Hexagonal Ni6B2Pb5 from first principles

The starting structure is that of Rh6B2Sn5 (P-62m), with Rh replaced by Ni, and Sn replaced by Pb.

VASP relaxed the atoms and the lattice in PBE, with PBE PAW potentials (B, Ni_pv, Pb_d), a 520 eV cutoff, Gaussian smearing of 0.1 eV and 5×5×5 k-points along the computed cell's own vectors. The spins are collinear and spin–orbit coupling is left out, so no moment has an orbital part. An atom's moment is the part within a sphere round it, so the atoms' moments needn't add up to the cell's.

Computing times, on virtual CPUs of a shared server
Method | k-points | Work | Runs | Total CPU time
PBE (VASP) | 5×5×5 | 1 cell of 13 atoms, relaxed | 7 | 6.9 h
A total includes any relaxation, mostly from another method's geometry, and further runs for band edges, spin states, other properties or references, whose cells and meshes can differ.

The PBE formation energy is against the pure elements, each relaxed by the same method, and has no fitted corrections. In a test on known compounds, such values lay typically 0.05 eV per atom from measured enthalpies, and over 0.18 in one case of ten.

The crystal is hexagonal, P-62m (No. 189), with a = 6.747 Å, c = 5.495 Å. These and the sites are of the conventional cell, and the computed one has 13 atoms.

Element | Site | Position | Spin moment in PBE (μB)
B | 1b | 0, 0, 1/2 | 0.00
B | 1a | 0, 0, 0 | 0.00
Ni | 6i | 0, 0.2203, 0.2570 | 0.00
Pb | 3f | 0, 0.5812, 0 | 0.00
Pb | 2d | 1/3, 2/3, 1/2 | 0.00

Net spin moment of the 13-atom cell: PBE gives 0.00 μB
Formation energy: PBE gives 0.023 eV/atom
Volume: PBE gives 16.66 Å³ per atom

In PBE the state given has no atom with a moment of 0.1 μB or more, and no gap or one of under 0.1 eV. Its spins started with sizes of 1.5 μB on Ni. The crystal was first relaxed from a start with parallel spins, and two other patterns of signs were then tried at that geometry. Both ended with much the same moments as the first. An order that wasn't tried may lie lower. The relaxation kept the symmetry of the atoms and their starting spins. Any distortions of under 0.02 Å were then averaged out.

As the formation energy is positive, the crystal is unstable against its elements in this method.